Relaxed structures: HfTiO4

In HfTiO4, every Ti atom was replaced by Zr or Sn. Each began in the structure of HfTiO4, and the atoms and the lattice relaxed within its symmetry.

HfZrO4 (Pmma), relaxed in PBEsol (VASP):
{"group": "Pmma", "cell": {"a": 6.455, "b": 3.987, "c": 9.647}, "sites": [["Hf", "2e", 0.25, 0, 0.8896], ["O", "2a", 0, 0, 0], ["O", "2d", 0, 0.5, 0.5], ["O", "2e", 0.25, 0, 0.6721], ["O", "2f", 0.25, 0.5, 0.8348], ["Zr", "2f", 0.25, 0.5, 0.6135]]}

HfSnO4 (Pmc21), relaxed in PBEsol (VASP) (doubtful):
{"group": "Pmc2_1", "cell": {"a": 3.931, "b": 9.511, "c": 5.999}, "sites": [["Hf", "2a", 0, 0.1203, 0.0521], ["O", "2a", 0, 0.0319, 0.3395], ["O", "2a", 0, 0.3422, 0.0033], ["O", "2b", 0.5, 0.1803, 0.0202], ["O", "2b", 0.5, 0.4295, 0.6314], ["Sn", "2b", 0.5, 0.3977, 0.9536]]}

HfSnO4 (Pmc21), held on the lattice of HfTiO4, relaxed in PBEsol (VASP):
{"group": "Pmc2_1", "cell": {"a": 3.849, "b": 9.296, "c": 6.13}, "sites": [["Hf", "2a", 0, 0.1172, 0.0543], ["O", "2a", 0, 0.0365, 0.3424], ["O", "2a", 0, 0.3456, 0.0101], ["O", "2b", 0.5, 0.1794, 0.012], ["O", "2b", 0.5, 0.4242, 0.6321], ["Sn", "2b", 0.5, 0.4025, 0.949]]}
